Relaxed structures: CaS

In CaS, a fraction x of the Ca atoms was replaced by Mg. Every composition used one cell of 8 atoms with 4 of these sites, and the atoms and the lattice relaxed.

CaMgS2 (P4/mmm), relaxed in PBEsol+D3 (SIESTA):
{"group": "P4/mmm", "cell": {"a": 3.832, "c": 5.421}, "sites": [["Ca", "1d", 0.5, 0.5, 0.5], ["Mg", "1a", 0, 0, 0], ["S", "1b", 0, 0, 0.5], ["S", "1c", 0.5, 0.5, 0]]}

MgS (Fm-3m), relaxed in PBEsol+D3 (SIESTA):
{"group": "Fm-3m", "cell": {"a": 5.18}, "sites": [["Mg", "4a", 0, 0, 0], ["S", "4b", 0, 0, 0.5]]}
